Computed properties of Pd6Te (R-3m)

The starting structure is a calculated one from the Alexandria database (agm005547702).

Method
The geometry is from r2SCAN (VASP, 450 eV cutoff) under symmetry constraints. Single-point runs followed with RPA@r2SCAN (VASP). Values from PBEsol (VASP) follow a separate relaxation.

Computing times, on virtual CPUs of a shared Intel Xeon server
Method | k-points | One run
r2SCAN (VASP) | 9×9×9 | not given
PBEsol (VASP) | 9×9×9 | not given
SCAN (GPAW) | 9×9×9 | 17 min on 8 CPUs
mBEEF (VASP) | 9×9×9 | not given
RPA@r2SCAN (VASP) | n/a | not given
One run is the wall time to compute the 7-atom cell from scratch, at fixed geometry with those k-points, plus any analysis of its bands, orbitals and charges, which differs between methods. The RPA's time for a cell covers about twenty starts of its program, on the primitive cell and several k-meshes, which count as one run.

A machine-learned potential finds that this structure, once disturbed, distorts and gains at least 31 meV per atom. The RPA's numerical error is about 5 meV per atom in a crystal with a clear gap and 15 in one without, or at times three times that, so it doesn't resolve smaller differences. Optical values are for the mean permittivity over polarisations, from direct transitions, broadened by 0.1 eV or more, and lack excitons, local fields and phonons. They have a k-mesh of their own (14×14×14), which can leave them a few per cent off. Free electrons have Gaussian fillings of 0.2 eV here, and an assumed damping of 0.1 eV. In tests on known metals, the reflectance of orange or red light was typically 5 points off, but up to 30 in coloured ones such as copper and gold. In tests on known crystals, the index and extinction at 193 nm were typically 0.1 off, and at times 0.6. The density of states is a broadened average over interpolated bands, and can be 20% or more from the value at the Fermi level itself.

Properties
Formation energy (eV/atom): r2SCAN gives −0.139, PBEsol gives −0.149, RPA@r2SCAN gives −0.159
Volume per atom (Å³): r2SCAN gives 15.95, PBEsol gives 15.47
Reflectance at 589 nm (%): r2SCAN gives 61.2, PBEsol gives 61.0
Refractive index at 589 nm: r2SCAN gives 2.29, PBEsol gives 2.42
Extinction coefficient at 193 nm: r2SCAN gives 1.65, PBEsol gives 1.74
Density of states at E_F (states/eV per atom): r2SCAN gives 0.64, PBEsol gives 0.67

It has no band gap in r2SCAN, and the states at the Fermi level are mainly Pd d.

Stability
At 0 K, PBEsol finds almost no stiffness against one strain.

Structure
The crystal is trigonal (R-3m). Its primitive cell in fractional coordinates:
a, b, c = 4.492, 4.492, 6.896 Å; α, β, γ = 90°, 109.01°, 120°
Pd 0.2804 0.1402 0.4207
Pd 0.7196 0.8598 0.5793
Pd 0.5753 0.2876 0.8629
Pd 0.4247 0.7124 0.1371
Pd 0.8655 0.4328 0.2983
Pd 0.1345 0.5672 0.7017
Te 0 0 0